Zn2HfSiO6 (R3)

This crystal was built from Zn2GeSiO6 (R3; itself made from ZnGeO3 by substitution) by replacing Ge by Hf.

Method
PBEsol: plane-wave DFT (VASP), gave the structure
PBE0@PBE: hybrid DFT (GPAW), at the PBEsol geometry
SevenNet-l3i5: machine-learned potential, relaxed for itself
r2SCAN: meta-GGA DFT (VASP), at the PBEsol geometry

Computing times, on virtual CPUs of a shared server
Method | k-points | One run
PBEsol (VASP) | 6×6×6 | not given
r2SCAN (VASP) | 6×6×6 | not given
PBE0@PBE (GPAW) | 4×4×4 | 5.9 min on 4 CPUs
SevenNet-l3i5 | n/a | 1 s on 1 CPU
One run is the wall time to compute the 10-atom cell from scratch, at fixed geometry with those k-points, plus any analysis of its bands, orbitals and charges, which differs between methods.

In PBEsol, the valence edge lies off the points of symmetry and was only roughly located, which at times puts the hole mass 10% or more off.

Structure
The crystal is trigonal (R3). Its primitive cell in fractional coordinates:
a, b, c = 5.384, 5.384, 5.384 Å; α, β, γ = 56.35°, 56.35°, 56.35°
O 0.407 0.8056 0.05
O 0.05 0.407 0.8056
O 0.8056 0.05 0.407
O 0.5165 0.2513 0.955
O 0.2513 0.955 0.5165
O 0.955 0.5165 0.2513
Si 0.1545 0.1545 0.1545
Zn 0.3698 0.3698 0.3698
Zn 0.6361 0.6361 0.6361
Hf 0.8542 0.8542 0.8542

Hf has 6 O at 2.01 to 2.13 Å; Zn has 6 O at 1.99 to 2.30 Å; Si has 6 O at 1.79 to 1.85 Å.

Properties
Property | Method and value
Band gap (eV) | PBEsol gives 3.50, PBE0@PBE gives 6.21, r2SCAN gives 4.26
Formation energy (eV/atom) | PBEsol gives −2.440, SevenNet-l3i5 gives −2.312
Volume per atom (Å³) | PBEsol gives 10.10, SevenNet-l3i5 gives 10.54
Bulk modulus (GPa) | SevenNet-l3i5 gives 134
Harmonic-mean electron mass (m_e) | PBEsol gives 0.362
Harmonic-mean hole mass (m_e) | PBEsol gives 1.25

In PBEsol the gap is indirect; the valence edge is mainly O p; the conduction edge is mainly O s and Zn s.

Stability
At 0 K, SevenNet-l3i5 finds no imaginary vibration in a supercell of 80 atoms.